Relaxed structures: LiAuO

The amount of Pb in LiAuO was varied, by putting it in place of one Li atom in cells of 36, 24 and 12 atoms. In each cell the atoms and the lattice relaxed.

Pb substituting for Li in LiAuO (I4/mmm), 8.33% Pb, relaxed in PBE:
{"group": "Imm2", "cell": {"a": 9.31, "b": 12.417, "c": 9.083}, "sites": [["Au", "4c", 0.1624, 0.5, 0.6623], ["Au", "4c", 0.1631, 0.5, 0.3317], ["Au", "8e", 0.164, 0.1604, 0.661], ["Au", "8e", 0.1691, 0.1884, 0.3353], ["Li", "2a", 0, 0, 0.864], ["Li", "4c", 0.1467, 0.5, 0.9917], ["Li", "4d", 0, 0.3313, 0.8467], ["Li", "4d", 0, 0.3471, 0.1366], ["Li", "8e", 0.1434, 0.1683, 0.9995], ["O", "2b", 0, 0.5, 0.168], ["O", "2b", 0, 0.5, 0.8186], ["O", "4c", 0.1795, 0, 0.0013], ["O", "4d", 0, 0.162, 0.8195], ["O", "4d", 0, 0.1996, 0.183], ["O", "8e", 0.1768, 0.3345, 0.9949], ["Pb", "2a", 0, 0, 0.2407]]}

Pb substituting for Li in LiAuO (I4/mmm), 12.5% Pb, relaxed in PBE:
24
Lattice="-4.51 4.67 2.114 4.51 4.67 2.114 0 0.0085 -8.4765" pbc="T T T"
O -0.004 1.631 -7.472
Li -0.049 1.371 -5.271
Pb -2.199 4.677 -5.303
Li 3.293 4.677 -5.303
Au 1.404 3.191 -3.187
O 2.863 4.712 -3.191
Au 1.488 6.258 -3.191
O -0.082 1.68 -3.132
O -0.004 7.724 -3.134
Au -1.548 3.109 -2.889
O -2.935 4.706 -2.87
Au -1.508 6.293 -2.909
Li -0.016 1.294 -1.075
Li -3.377 4.673 -1.065
Li 3.058 4.673 -1.065
Li -0.016 8.053 -1.054
O -2.935 4.64 0.741
Au -1.508 3.053 0.78
Au -1.548 6.237 0.76
O -0.082 7.667 1.002
Au 1.488 3.088 1.062
O 2.863 4.634 1.062
Au 1.404 6.155 1.058
Li -0.049 7.976 3.141

Pb substituting for Li in LiAuO (I4/mmm), 25% Pb, relaxed in PBE:
12
Lattice="0 0 4.6744 4.3515 -4.7466 -2.3372 4.3515 4.7466 -2.3372" pbc="T T T"
Li 7.529 0 -3.506
O 4.314 -3.15 -1.169
Au 2.726 -1.792 -1.169
Au 5.72 -1.593 -1.169
O 7.047 0 -1.169
Au 5.72 1.593 -1.169
Au 2.726 1.792 -1.169
O 4.314 3.15 -1.169
Li 4.235 -3.466 1.169
Pb 2.243 0 1.169
Li 4.235 3.466 1.169
O 1.411 0 3.506
